Crystal record: MgPbHg3Se5 (I4mm)

This crystal was modelled from MgPbCd3Te5 (I4mm; itself made from CdTe by substitution) by replacing Te by Se, then replacing Cd by Hg.

VASP relaxed the cell in PBEsol, with PBE PAW potentials (Mg, Se, Hg, Pb_d), a 500 eV cutoff, Gaussian smearing of 0.1 eV. A copy was also relaxed with the machine-learned potential PET-OMat-S.

Computing times, on virtual CPUs of a shared Intel Xeon server
Method | k-points | One run
PBEsol (VASP) | 8×8×8 | 2.8 min on 4 CPUs
TPSS (VASP) | 8×8×8 | 9.5 min on 4 CPUs
HSE06 (VASP) | 5×5×5 | 34 min on 16 CPUs
PET-OMat-S | n/a | under 1 s on 1 CPU
One run is the wall time to compute the 10-atom cell from scratch, at fixed geometry with those k-points, plus any analysis of its bands, orbitals and charges, which differs between methods.

A machine-learned potential finds that this structure, once disturbed, distorts and gains at least 42 meV per atom. The density of states is a broadened average over interpolated bands, and can be 20% or more from the value at the Fermi level itself.

data_MgPbHg3Se5
_symmetry_space_group_name_H-M 'I4mm'
_symmetry_Int_Tables_number 107
_cell_length_a 4.029
_cell_length_b 4.029
_cell_length_c 29.167
_cell_angle_alpha 90
_cell_angle_beta 90
_cell_angle_gamma 90
loop_
_atom_site_label
_atom_site_fract_x
_atom_site_fract_y
_atom_site_fract_z
Mg1 0 0 0.0035
Hg1 0 0 0.5992
Hg2 0 0 0.1981
Hg3 0 0 0.7947
Se1 0 0 0.0962
Se2 0 0 0.696
Se3 0 0 0.299
Se4 0 0 0.91
Se5 0 0 0.5026
Pb1 0 0 0.4006

Property | PBEsol | PET-OMat-S
Formation energy (eV/atom) | −0.383 | −0.346
Volume per atom (Å³) | 23.68 | 25.21
Bulk modulus (GPa) | n/a | 45
Density of states at E_F (states/eV per atom) | 0.36 | n/a

It has no band gap in PBEsol, and the states at the Fermi level are mainly Se p.

At 0 K, PET-OMat-S finds it unstable, with imaginary vibration in a supercell of 40 atoms (down to 98i cm⁻¹).